Relaxed structures: GaSe

A uniaxial stress strained GaSe along [1-100]. Positive strain is tensile. The atoms and the rest of the lattice relaxed, so that the only stress is the imposed one.

GaSe (R3m), -2% uniaxial strain along [1-100], relaxed in HSE06+D3 (VASP):
{"group": "Cm", "cell": {"a": 6.383, "b": 3.781, "c": 8.509, "beta": 105.01}, "sites": [["Ga", "2a", 0.0061, 0, 0.0091], ["Ga", "2a", 0.4033, 0.5, 0.7112], ["Se", "2a", 0.0184, 0.5, 0.5694], ["Se", "2a", 0.219, 0.5, 0.1508]]}

GaSe (R3m), -2% uniaxial strain along [1-100], relaxed in rVV10 (our DFT code):
{"group": "Cm", "cell": {"a": 6.531, "b": 3.868, "c": 8.342, "beta": 105.63}, "sites": [["Ga", "2a", 0.0077, 0, 0.0143], ["Ga", "2a", 0.4017, 0.5, 0.7061], ["Se", "2a", 0.0148, 0.5, 0.5578], ["Se", "2a", 0.2227, 0.5, 0.1623]]}

GaSe (R3m), -2% uniaxial strain along [1-100], relaxed in r2SCAN+D3(BJ) (our DFT code):
{"group": "Cm", "cell": {"a": 6.374, "b": 3.775, "c": 8.36, "beta": 105.2}, "sites": [["Ga", "2a", 0.0064, 0, 0.0106], ["Ga", "2a", 0.403, 0.5, 0.7096], ["Se", "2a", 0.0173, 0.5, 0.565], ["Se", "2a", 0.2201, 0.5, 0.1551]]}

GaSe (R3m), -2% uniaxial strain along [1-100], relaxed in LDA (VASP):
{"group": "Cm", "cell": {"a": 6.312, "b": 3.739, "c": 8.146, "beta": 105.47}, "sites": [["Ga", "2a", 0.0074, 0, 0.0132], ["Ga", "2a", 0.4022, 0.5, 0.7071], ["Se", "2a", 0.0144, 0.5, 0.5571], ["Se", "2a", 0.2227, 0.5, 0.163]]}

GaSe (R3m), -1% uniaxial strain along [1-100], relaxed in HSE06+D3 (VASP):
{"group": "Cm", "cell": {"a": 6.448, "b": 3.767, "c": 8.465, "beta": 104.9}, "sites": [["Ga", "2a", 0.0044, 0, 0.0098], ["Ga", "2a", 0.4035, 0.5, 0.7105], ["Se", "2a", 0.0212, 0.5, 0.5688], ["Se", "2a", 0.2177, 0.5, 0.1513]]}

GaSe (R3m), -1% uniaxial strain along [1-100], relaxed in rVV10 (our DFT code):
{"group": "Cm", "cell": {"a": 6.597, "b": 3.857, "c": 8.318, "beta": 105.56}, "sites": [["Ga", "2a", 0.0062, 0, 0.0147], ["Ga", "2a", 0.4018, 0.5, 0.7056], ["Se", "2a", 0.0172, 0.5, 0.5577], ["Se", "2a", 0.2216, 0.5, 0.1623]]}

GaSe (R3m), -1% uniaxial strain along [1-100], relaxed in r2SCAN+D3(BJ) (our DFT code):
{"group": "Cm", "cell": {"a": 6.439, "b": 3.764, "c": 8.342, "beta": 105.12}, "sites": [["Ga", "2a", 0.005, 0, 0.011], ["Ga", "2a", 0.4031, 0.5, 0.7093], ["Se", "2a", 0.0198, 0.5, 0.5652], ["Se", "2a", 0.219, 0.5, 0.155]]}

GaSe (R3m), -1% uniaxial strain along [1-100], relaxed in LDA (VASP):
{"group": "Cm", "cell": {"a": 6.376, "b": 3.728, "c": 8.122, "beta": 105.41}, "sites": [["Ga", "2a", 0.006, 0, 0.0137], ["Ga", "2a", 0.4021, 0.5, 0.7067], ["Se", "2a", 0.0168, 0.5, 0.5571], ["Se", "2a", 0.2218, 0.5, 0.163]]}

GaSe (R3m), +1% uniaxial strain along [1-100], relaxed in HSE06+D3 (VASP):
{"group": "Cm", "cell": {"a": 6.578, "b": 3.751, "c": 8.45, "beta": 104.81}, "sites": [["Ga", "2a", 0.002, 0, 0.0101], ["Ga", "2a", 0.4035, 0.5, 0.7102], ["Se", "2a", 0.0253, 0.5, 0.5698], ["Se", "2a", 0.2159, 0.5, 0.1503]]}

GaSe (R3m), +1% uniaxial strain along [1-100], relaxed in rVV10 (our DFT code):
{"group": "Cm", "cell": {"a": 6.731, "b": 3.839, "c": 8.276, "beta": 105.52}, "sites": [["Ga", "2a", 0.004, 0, 0.0156], ["Ga", "2a", 0.4017, 0.5, 0.7048], ["Se", "2a", 0.0211, 0.5, 0.5578], ["Se", "2a", 0.22, 0.5, 0.1623]]}

GaSe (R3m), +1% uniaxial strain along [1-100], relaxed in r2SCAN+D3(BJ) (our DFT code):
{"group": "Cm", "cell": {"a": 6.569, "b": 3.746, "c": 8.303, "beta": 105.11}, "sites": [["Ga", "2a", 0.0027, 0, 0.0117], ["Ga", "2a", 0.4028, 0.5, 0.7085], ["Se", "2a", 0.0235, 0.5, 0.5654], ["Se", "2a", 0.2177, 0.5, 0.1548]]}

GaSe (R3m), +1% uniaxial strain along [1-100], relaxed in LDA (VASP):
{"group": "Cm", "cell": {"a": 6.505, "b": 3.709, "c": 8.075, "beta": 105.35}, "sites": [["Ga", "2a", 0.0034, 0, 0.0146], ["Ga", "2a", 0.4021, 0.5, 0.7057], ["Se", "2a", 0.0211, 0.5, 0.557], ["Se", "2a", 0.2201, 0.5, 0.1631]]}

GaSe (R3m), +2% uniaxial strain along [1-100], relaxed in HSE06+D3 (VASP):
{"group": "Cm", "cell": {"a": 6.644, "b": 3.742, "c": 8.39, "beta": 104.91}, "sites": [["Ga", "2a", 0.0014, 0, 0.0112], ["Ga", "2a", 0.4032, 0.5, 0.7091], ["Se", "2a", 0.0264, 0.5, 0.5687], ["Se", "2a", 0.2158, 0.5, 0.1514]]}

GaSe (R3m), +2% uniaxial strain along [1-100], relaxed in rVV10 (our DFT code):
{"group": "Cm", "cell": {"a": 6.797, "b": 3.831, "c": 8.252, "beta": 105.53}, "sites": [["Ga", "2a", 0.0031, 0, 0.0161], ["Ga", "2a", 0.4016, 0.5, 0.7043], ["Se", "2a", 0.0228, 0.5, 0.5577], ["Se", "2a", 0.2194, 0.5, 0.1623]]}

GaSe (R3m), +2% uniaxial strain along [1-100], relaxed in r2SCAN+D3(BJ) (our DFT code):
{"group": "Cm", "cell": {"a": 6.634, "b": 3.738, "c": 8.283, "beta": 105.15}, "sites": [["Ga", "2a", 0.0018, 0, 0.0122], ["Ga", "2a", 0.4026, 0.5, 0.7081], ["Se", "2a", 0.025, 0.5, 0.5654], ["Se", "2a", 0.2173, 0.5, 0.1547]]}

GaSe (R3m), +2% uniaxial strain along [1-100], relaxed in LDA (VASP):
{"group": "Cm", "cell": {"a": 6.569, "b": 3.702, "c": 8.048, "beta": 105.4}, "sites": [["Ga", "2a", 0.0025, 0, 0.0152], ["Ga", "2a", 0.4018, 0.5, 0.7051], ["Se", "2a", 0.0227, 0.5, 0.5568], ["Se", "2a", 0.2198, 0.5, 0.1633]]}

GaSe (R3m), +2% uniaxial strain along [1-100], other dimensions held, relaxed in HSE06+D3 (VASP):
{"group": "Cm", "cell": {"a": 6.644, "b": 3.76, "c": 8.464, "beta": 105.17}, "sites": [["Ga", "2a", 0.0024, 0, 0.0102], ["Ga", "2a", 0.4027, 0.5, 0.7101], ["Se", "2a", 0.0247, 0.5, 0.571], ["Se", "2a", 0.217, 0.5, 0.1491]]}

GaSe (R3m), +2% uniaxial strain along [1-100], other dimensions held, relaxed in rVV10 (our DFT code):
{"group": "Cm", "cell": {"a": 6.797, "b": 3.847, "c": 8.311, "beta": 105.82}, "sites": [["Ga", "2a", 0.004, 0, 0.0154], ["Ga", "2a", 0.4011, 0.5, 0.7049], ["Se", "2a", 0.021, 0.5, 0.5594], ["Se", "2a", 0.2207, 0.5, 0.1607]]}

GaSe (R3m), +2% uniaxial strain along [1-100], other dimensions held, relaxed in r2SCAN+D3(BJ) (our DFT code):
{"group": "Cm", "cell": {"a": 6.634, "b": 3.755, "c": 8.334, "beta": 105.39}, "sites": [["Ga", "2a", 0.0028, 0, 0.0115], ["Ga", "2a", 0.4022, 0.5, 0.7087], ["Se", "2a", 0.0235, 0.5, 0.567], ["Se", "2a", 0.2183, 0.5, 0.1531]]}

GaSe (R3m), +2% uniaxial strain along [1-100], other dimensions held, relaxed in LDA (VASP):
{"group": "Cm", "cell": {"a": 6.569, "b": 3.718, "c": 8.113, "beta": 105.66}, "sites": [["Ga", "2a", 0.0035, 0, 0.0143], ["Ga", "2a", 0.4014, 0.5, 0.706], ["Se", "2a", 0.021, 0.5, 0.5589], ["Se", "2a", 0.221, 0.5, 0.1611]]}
